Monoclinic MnCo2Ni8 from first principles

The starting structure is a calculated one from the Alexandria database (agm005969984).

We optimised the atoms and lattice with plane-wave PBEsol in VASP, keeping the symmetry. We then ran r2SCAN (VASP) and MS-PBEl (VASP) on the result. For comparison we relaxed it with the machine-learned potential MACE-MPA-0.

Computing times, on virtual CPUs of a shared Intel Xeon server
Method | k-points | One run
PBEsol (VASP) | 8×6×8 | not given
r2SCAN (VASP) | 8×6×8 | not given
MS-PBEl (VASP) | 8×6×8 | not given
MACE-MPA-0 | n/a | under 1 s on 1 CPU
PBEsol+DMFT (w2dynamics) | 10×6×10 | 20 min on 16 CPUs
One run is the wall time to compute the 11-atom cell from scratch, at fixed geometry with those k-points, plus any analysis of its bands, orbitals and charges, which differs between methods. DMFT's k-points and times are for primitive cells, which can have fewer atoms, and one run covers its bands and all the iterations of its loop.

The formation energy's elemental references include antiferromagnetic fcc Mn. MS-PBEl is a meta-GGA “made simple”, meant for molecules on metals. The density of states is a broadened average over interpolated bands, and can be 20% or more from the value at the Fermi level itself. The spins were started parallel, and another order may lie lower.

{"space_group": "C2/m (No. 12)", "abc_angstrom": [12.581, 3.477, 5.486], "angles": [90, 104.9, 90], "sites": [["Mn", "2a", 0, 0, 0], ["Co", "4i", 0.273, 0, 0.3666], ["Ni", "4i", 0.0924, 0, 0.4551], ["Ni", "4i", 0.8166, 0, 0.0875], ["Ni", "4i", 0.6376, 0, 0.1859], ["Ni", "4i", 0.4528, 0, 0.2752]]}

At 0 K, MACE-MPA-0 finds no imaginary vibration in a supercell of 22 atoms.

Property | Method and value
Formation energy (eV/atom) | PBEsol gives −0.021, MACE-MPA-0 gives −0.036
Spin moment per atom (μB) | PBEsol gives 1.03, r2SCAN gives 1.16, MS-PBEl gives 1.15
Volume per atom (Å³) | PBEsol gives 10.54, MACE-MPA-0 gives 11.14
Bulk modulus (GPa) | MACE-MPA-0 gives 193
Density of states within 0.4 eV of E_F (states/eV per atom) | PBEsol gives 1.27, r2SCAN gives 0.88, MS-PBEl gives 0.83

It has no band gap in PBEsol, and the states at the Fermi level are mainly Ni d and Co d. Dynamical mean-field theory (PBEsol+DMFT in w2dynamics; U = 7.3 eV and J = 0.88 eV on Co d; U = 6 eV and J = 0.76 eV on Mn d; U = 8.5 eV and J = 0.93 eV on Ni d) describes the paramagnet at 600 K. Such results depend on U and J. The paramagnet is a metal whose carriers scatter off the localised d electrons of Mn, so no mass enhancement is given. It has unscreened d moments of up to 3.4 μB.